Relaxed structures: ZrPd2O6

In ZrPd2O6, every Zr atom was replaced by Ti or Hf. Each began in the structure of ZrPd2O6, and the atoms and the lattice relaxed within its symmetry.

ZrPd2O6 (P-31m), relaxed in r2SCAN+rVV10 (our DFT code):
{"group": "P-31m", "cell": {"a": 5.085, "c": 4.505}, "sites": [["O", "6k", 0, 0.343, 0.2376], ["Pd", "2c", "1/3", "2/3", 0], ["Zr", "1b", 0, 0, 0.5]]}

ZrPd2O6 (P-31m), relaxed in vdW-DF-cx (SIESTA):
{"group": "P-31m", "cell": {"a": 5.12, "c": 4.481}, "sites": [["O", "6k", 0, 0.3431, 0.2397], ["Pd", "2c", "1/3", "2/3", 0], ["Zr", "1b", 0, 0, 0.5]]}

TiPd2O6 (P-31m), relaxed in r2SCAN (our DFT code):
{"group": "P-31m", "cell": {"a": 5.025, "c": 4.256}, "sites": [["O", "6k", 0, 0.3321, 0.2499], ["Pd", "2c", "1/3", "2/3", 0], ["Ti", "1b", 0, 0, 0.5]]}

TiPd2O6 (P-31m), relaxed in r2SCAN+rVV10 (our DFT code):
{"group": "P-31m", "cell": {"a": 5.018, "c": 4.231}, "sites": [["O", "6k", 0, 0.3323, 0.2506], ["Pd", "2c", "1/3", "2/3", 0], ["Ti", "1b", 0, 0, 0.5]]}

TiPd2O6 (P-31m), relaxed in vdW-DF-cx (SIESTA):
{"group": "P-31m", "cell": {"a": 5.06, "c": 4.203}, "sites": [["O", "6k", 0, 0.3323, 0.2528], ["Pd", "2c", "1/3", "2/3", 0], ["Ti", "1b", 0, 0, 0.5]]}

HfPd2O6 (P-31m), relaxed in PBEsol (our DFT code) (doubtful: two programs disagree under PBEsol):
{"group": "P-31m", "cell": {"a": 5.082, "c": 4.452}, "sites": [["Hf", "1b", 0, 0, 0.5], ["O", "6k", 0, 0.3418, 0.2389], ["Pd", "2c", "1/3", "2/3", 0]]}

HfPd2O6 (P-31m), relaxed in r2SCAN+rVV10 (our DFT code):
{"group": "P-31m", "cell": {"a": 5.076, "c": 4.467}, "sites": [["Hf", "1b", 0, 0, 0.5], ["O", "6k", 0, 0.3418, 0.2396], ["Pd", "2c", "1/3", "2/3", 0]]}

HfPd2O6 (P-31m), relaxed in vdW-DF-cx (SIESTA):
{"group": "P-31m", "cell": {"a": 5.11, "c": 4.445}, "sites": [["Hf", "1b", 0, 0, 0.5], ["O", "6k", 0, 0.3421, 0.2419], ["Pd", "2c", "1/3", "2/3", 0]]}

TiPd2O6 (P-31m), held on the lattice of ZrPd2O6, relaxed in r2SCAN (our DFT code):
{"group": "P-31m", "cell": {"a": 5.092, "c": 4.529}, "sites": [["O", "6k", 0, 0.3311, 0.244], ["Pd", "2c", "1/3", "2/3", 0], ["Ti", "1b", 0, 0, 0.5]]}

TiPd2O6 (P-31m), held on the lattice of ZrPd2O6, relaxed in PBEsol (our DFT code):
{"group": "P-31m", "cell": {"a": 5.089, "c": 4.483}, "sites": [["O", "6k", 0, 0.3312, 0.2439], ["Pd", "2c", "1/3", "2/3", 0], ["Ti", "1b", 0, 0, 0.5]]}

TiPd2O6 (P-31m), held on the lattice of ZrPd2O6, relaxed in r2SCAN+rVV10 (our DFT code):
{"group": "P-31m", "cell": {"a": 5.085, "c": 4.505}, "sites": [["O", "6k", 0, 0.3313, 0.2446], ["Pd", "2c", "1/3", "2/3", 0], ["Ti", "1b", 0, 0, 0.5]]}

TiPd2O6 (P-31m), held on the lattice of ZrPd2O6, relaxed in vdW-DF-cx (SIESTA):
{"group": "P-31m", "cell": {"a": 5.12, "c": 4.482}, "sites": [["O", "6k", 0, 0.3311, 0.2467], ["Pd", "2c", "1/3", "2/3", 0], ["Ti", "1b", 0, 0, 0.5]]}
